Relaxed structures: BaMgIn3

Biaxial strain was applied to BaMgIn3 in the (001) plane. Positive strain is tensile. The atoms and the rest of the lattice relaxed, so that the only stress is the imposed one.

BaMgIn3 (I-4m2), relaxed in PBEsol+D3(BJ) (GPAW):
{"group": "I-4m2", "cell": {"a": 4.693, "c": 12.274}, "sites": [["Ba", "2a", 0, 0, 0], ["In", "2d", 0, 0.5, 0.75], ["In", "4e", 0, 0, 0.3869], ["Mg", "2c", 0, 0.5, 0.25]]}

BaMgIn3 (I-4m2), relaxed in r2SCAN+D3(BJ)-ATM+SOC (our DFT code):
{"group": "I-4m2", "cell": {"a": 4.809, "c": 12.536}, "sites": [["Ba", "2a", 0, 0, 0], ["In", "2d", 0, 0.5, 0.75], ["In", "4e", 0, 0, 0.3861], ["Mg", "2c", 0, 0.5, 0.25]]}

BaMgIn3 (I-4m2), relaxed in M06-SX (VASP):
{"group": "I-4m2", "cell": {"a": 4.821, "c": 12.551}, "sites": [["Ba", "2a", 0, 0, 0], ["In", "2d", 0, 0.5, 0.75], ["In", "4e", 0, 0, 0.3863], ["Mg", "2c", 0, 0.5, 0.25]]}

BaMgIn3 (I-4m2), relaxed in vdW-DF-C09 (SIESTA):
{"group": "I-4m2", "cell": {"a": 4.794, "c": 12.565}, "sites": [["Ba", "2a", 0, 0, 0], ["In", "2d", 0, 0.5, 0.75], ["In", "4e", 0, 0, 0.3869], ["Mg", "2c", 0, 0.5, 0.25]]}

BaMgIn3 (I-4m2), -1% biaxial strain in the (001) plane, relaxed in r2SCAN (our DFT code):
{"group": "I-4m2", "cell": {"a": 4.79, "c": 12.684}, "sites": [["Ba", "2a", 0, 0, 0], ["In", "2d", 0, 0.5, 0.75], ["In", "4e", 0, 0, 0.3865], ["Mg", "2c", 0, 0.5, 0.25]]}

BaMgIn3 (I-4m2), -1% biaxial strain in the (001) plane, relaxed in PBEsol (our DFT code):
{"group": "I-4m2", "cell": {"a": 4.734, "c": 12.57}, "sites": [["Ba", "2a", 0, 0, 0], ["In", "2d", 0, 0.5, 0.75], ["In", "4e", 0, 0, 0.3872], ["Mg", "2c", 0, 0.5, 0.25]]}

BaMgIn3 (I-4m2), -1% biaxial strain in the (001) plane, relaxed in r2SCAN+D3(BJ)-ATM+SOC (our DFT code):
{"group": "I-4m2", "cell": {"a": 4.761, "c": 12.617}, "sites": [["Ba", "2a", 0, 0, 0], ["In", "2d", 0, 0.5, 0.75], ["In", "4e", 0, 0, 0.3866], ["Mg", "2c", 0, 0.5, 0.25]]}

BaMgIn3 (I-4m2), -1% biaxial strain in the (001) plane, relaxed in r2SCAN-L (VASP):
{"group": "I-4m2", "cell": {"a": 4.797, "c": 12.715}, "sites": [["Ba", "2a", 0, 0, 0], ["In", "2d", 0, 0.5, 0.75], ["In", "4e", 0, 0, 0.3862], ["Mg", "2c", 0, 0.5, 0.25]]}

BaMgIn3 (I-4m2), -1% biaxial strain in the (001) plane, relaxed in HSE06 (our DFT code):
{"group": "I-4m2", "cell": {"a": 4.796, "c": 12.678}, "sites": [["Ba", "2a", 0, 0, 0], ["In", "2d", 0, 0.5, 0.75], ["In", "4e", 0, 0, 0.3868], ["Mg", "2c", 0, 0.5, 0.25]]}

BaMgIn3 (I-4m2), -1% biaxial strain in the (001) plane, relaxed in vdW-DF-C09 (SIESTA):
{"group": "I-4m2", "cell": {"a": 4.746, "c": 12.656}, "sites": [["Ba", "2a", 0, 0, 0], ["In", "2d", 0, 0.5, 0.75], ["In", "4e", 0, 0, 0.3875], ["Mg", "2c", 0, 0.5, 0.25]]}

BaMgIn3 (I-4m2), -0.5% biaxial strain in the (001) plane, relaxed in r2SCAN (our DFT code):
{"group": "I-4m2", "cell": {"a": 4.815, "c": 12.644}, "sites": [["Ba", "2a", 0, 0, 0], ["In", "2d", 0, 0.5, 0.75], ["In", "4e", 0, 0, 0.3863], ["Mg", "2c", 0, 0.5, 0.25]]}

BaMgIn3 (I-4m2), -0.5% biaxial strain in the (001) plane, relaxed in PBEsol (our DFT code):
{"group": "I-4m2", "cell": {"a": 4.757, "c": 12.526}, "sites": [["Ba", "2a", 0, 0, 0], ["In", "2d", 0, 0.5, 0.75], ["In", "4e", 0, 0, 0.3869], ["Mg", "2c", 0, 0.5, 0.25]]}

BaMgIn3 (I-4m2), -0.5% biaxial strain in the (001) plane, relaxed in r2SCAN+D3(BJ)-ATM+SOC (our DFT code):
{"group": "I-4m2", "cell": {"a": 4.785, "c": 12.577}, "sites": [["Ba", "2a", 0, 0, 0], ["In", "2d", 0, 0.5, 0.75], ["In", "4e", 0, 0, 0.3864], ["Mg", "2c", 0, 0.5, 0.25]]}

BaMgIn3 (I-4m2), -0.5% biaxial strain in the (001) plane, relaxed in HSE06 (our DFT code):
{"group": "I-4m2", "cell": {"a": 4.82, "c": 12.646}, "sites": [["Ba", "2a", 0, 0, 0], ["In", "2d", 0, 0.5, 0.75], ["In", "4e", 0, 0, 0.3866], ["Mg", "2c", 0, 0.5, 0.25]]}

BaMgIn3 (I-4m2), -0.5% biaxial strain in the (001) plane, relaxed in vdW-DF-C09 (SIESTA):
{"group": "I-4m2", "cell": {"a": 4.77, "c": 12.61}, "sites": [["Ba", "2a", 0, 0, 0], ["In", "2d", 0, 0.5, 0.75], ["In", "4e", 0, 0, 0.3872], ["Mg", "2c", 0, 0.5, 0.25]]}

BaMgIn3 (I-4m2), +0.5% biaxial strain in the (001) plane, relaxed in r2SCAN (our DFT code):
{"group": "I-4m2", "cell": {"a": 4.863, "c": 12.567}, "sites": [["Ba", "2a", 0, 0, 0], ["In", "2d", 0, 0.5, 0.75], ["In", "4e", 0, 0, 0.3858], ["Mg", "2c", 0, 0.5, 0.25]]}

BaMgIn3 (I-4m2), +0.5% biaxial strain in the (001) plane, relaxed in PBEsol (our DFT code):
{"group": "I-4m2", "cell": {"a": 4.805, "c": 12.441}, "sites": [["Ba", "2a", 0, 0, 0], ["In", "2d", 0, 0.5, 0.75], ["In", "4e", 0, 0, 0.3864], ["Mg", "2c", 0, 0.5, 0.25]]}

BaMgIn3 (I-4m2), +0.5% biaxial strain in the (001) plane, relaxed in r2SCAN+D3(BJ)-ATM+SOC (our DFT code):
{"group": "I-4m2", "cell": {"a": 4.833, "c": 12.497}, "sites": [["Ba", "2a", 0, 0, 0], ["In", "2d", 0, 0.5, 0.75], ["In", "4e", 0, 0, 0.3859], ["Mg", "2c", 0, 0.5, 0.25]]}

BaMgIn3 (I-4m2), +0.5% biaxial strain in the (001) plane, relaxed in r2SCAN-L (VASP):
{"group": "I-4m2", "cell": {"a": 4.87, "c": 12.586}, "sites": [["Ba", "2a", 0, 0, 0], ["In", "2d", 0, 0.5, 0.75], ["In", "4e", 0, 0, 0.3856], ["Mg", "2c", 0, 0.5, 0.25]]}

BaMgIn3 (I-4m2), +0.5% biaxial strain in the (001) plane, relaxed in HSE06 (our DFT code):
{"group": "I-4m2", "cell": {"a": 4.869, "c": 12.58}, "sites": [["Ba", "2a", 0, 0, 0], ["In", "2d", 0, 0.5, 0.75], ["In", "4e", 0, 0, 0.3861], ["Mg", "2c", 0, 0.5, 0.25]]}

BaMgIn3 (I-4m2), +0.5% biaxial strain in the (001) plane, relaxed in vdW-DF-C09 (SIESTA):
{"group": "I-4m2", "cell": {"a": 4.818, "c": 12.519}, "sites": [["Ba", "2a", 0, 0, 0], ["In", "2d", 0, 0.5, 0.75], ["In", "4e", 0, 0, 0.3866], ["Mg", "2c", 0, 0.5, 0.25]]}

BaMgIn3 (I-4m2), +1% biaxial strain in the (001) plane, relaxed in r2SCAN (our DFT code):
{"group": "I-4m2", "cell": {"a": 4.887, "c": 12.528}, "sites": [["Ba", "2a", 0, 0, 0], ["In", "2d", 0, 0.5, 0.75], ["In", "4e", 0, 0, 0.3855], ["Mg", "2c", 0, 0.5, 0.25]]}

BaMgIn3 (I-4m2), +1% biaxial strain in the (001) plane, relaxed in PBEsol (our DFT code):
{"group": "I-4m2", "cell": {"a": 4.829, "c": 12.397}, "sites": [["Ba", "2a", 0, 0, 0], ["In", "2d", 0, 0.5, 0.75], ["In", "4e", 0, 0, 0.3861], ["Mg", "2c", 0, 0.5, 0.25]]}

BaMgIn3 (I-4m2), +1% biaxial strain in the (001) plane, relaxed in PBEsol+D3(BJ) (GPAW):
{"group": "I-4m2", "cell": {"a": 4.74, "c": 12.179}, "sites": [["Ba", "2a", 0, 0, 0], ["In", "2d", 0, 0.5, 0.75], ["In", "4e", 0, 0, 0.3862], ["Mg", "2c", 0, 0.5, 0.25]]}

BaMgIn3 (I-4m2), +1% biaxial strain in the (001) plane, relaxed in r2SCAN+D3(BJ)-ATM+SOC (our DFT code):
{"group": "I-4m2", "cell": {"a": 4.857, "c": 12.457}, "sites": [["Ba", "2a", 0, 0, 0], ["In", "2d", 0, 0.5, 0.75], ["In", "4e", 0, 0, 0.3856], ["Mg", "2c", 0, 0.5, 0.25]]}

BaMgIn3 (I-4m2), +1% biaxial strain in the (001) plane, relaxed in r2SCAN-L (VASP):
{"group": "I-4m2", "cell": {"a": 4.894, "c": 12.543}, "sites": [["Ba", "2a", 0, 0, 0], ["In", "2d", 0, 0.5, 0.75], ["In", "4e", 0, 0, 0.3853], ["Mg", "2c", 0, 0.5, 0.25]]}

BaMgIn3 (I-4m2), +1% biaxial strain in the (001) plane, relaxed in M06-SX (VASP):
{"group": "I-4m2", "cell": {"a": 4.87, "c": 12.419}, "sites": [["Ba", "2a", 0, 0, 0], ["In", "2d", 0, 0.5, 0.75], ["In", "4e", 0, 0, 0.3852], ["Mg", "2c", 0, 0.5, 0.25]]}

BaMgIn3 (I-4m2), +1% biaxial strain in the (001) plane, relaxed in HSE06 (our DFT code):
{"group": "I-4m2", "cell": {"a": 4.893, "c": 12.544}, "sites": [["Ba", "2a", 0, 0, 0], ["In", "2d", 0, 0.5, 0.75], ["In", "4e", 0, 0, 0.3858], ["Mg", "2c", 0, 0.5, 0.25]]}

BaMgIn3 (I-4m2), +1% biaxial strain in the (001) plane, relaxed in vdW-DF-C09 (SIESTA):
{"group": "I-4m2", "cell": {"a": 4.842, "c": 12.473}, "sites": [["Ba", "2a", 0, 0, 0], ["In", "2d", 0, 0.5, 0.75], ["In", "4e", 0, 0, 0.3863], ["Mg", "2c", 0, 0.5, 0.25]]}

BaMgIn3 (I-4m2), +1% biaxial strain in the (001) plane, other dimensions held, relaxed in r2SCAN (our DFT code):
{"group": "I-4m2", "cell": {"a": 4.887, "c": 12.604}, "sites": [["Ba", "2a", 0, 0, 0], ["In", "2d", 0, 0.5, 0.75], ["In", "4e", 0, 0, 0.3857], ["Mg", "2c", 0, 0.5, 0.25]]}

BaMgIn3 (I-4m2), +1% biaxial strain in the (001) plane, other dimensions held, relaxed in PBEsol (our DFT code):
{"group": "I-4m2", "cell": {"a": 4.829, "c": 12.484}, "sites": [["Ba", "2a", 0, 0, 0], ["In", "2d", 0, 0.5, 0.75], ["In", "4e", 0, 0, 0.3863], ["Mg", "2c", 0, 0.5, 0.25]]}

BaMgIn3 (I-4m2), +1% biaxial strain in the (001) plane, other dimensions held, relaxed in r2SCAN+D3(BJ)-ATM+SOC (our DFT code):
{"group": "I-4m2", "cell": {"a": 4.857, "c": 12.537}, "sites": [["Ba", "2a", 0, 0, 0], ["In", "2d", 0, 0.5, 0.75], ["In", "4e", 0, 0, 0.3858], ["Mg", "2c", 0, 0.5, 0.25]]}

BaMgIn3 (I-4m2), +1% biaxial strain in the (001) plane, other dimensions held, relaxed in r2SCAN-L (VASP):
{"group": "I-4m2", "cell": {"a": 4.894, "c": 12.628}, "sites": [["Ba", "2a", 0, 0, 0], ["In", "2d", 0, 0.5, 0.75], ["In", "4e", 0, 0, 0.3854], ["Mg", "2c", 0, 0.5, 0.25]]}

BaMgIn3 (I-4m2), +1% biaxial strain in the (001) plane, other dimensions held, relaxed in HSE06 (our DFT code):
{"group": "I-4m2", "cell": {"a": 4.893, "c": 12.613}, "sites": [["Ba", "2a", 0, 0, 0], ["In", "2d", 0, 0.5, 0.75], ["In", "4e", 0, 0, 0.386], ["Mg", "2c", 0, 0.5, 0.25]]}

BaMgIn3 (I-4m2), +1% biaxial strain in the (001) plane, other dimensions held, relaxed in vdW-DF-C09 (SIESTA):
{"group": "I-4m2", "cell": {"a": 4.842, "c": 12.565}, "sites": [["Ba", "2a", 0, 0, 0], ["In", "2d", 0, 0.5, 0.75], ["In", "4e", 0, 0, 0.3865], ["Mg", "2c", 0, 0.5, 0.25]]}
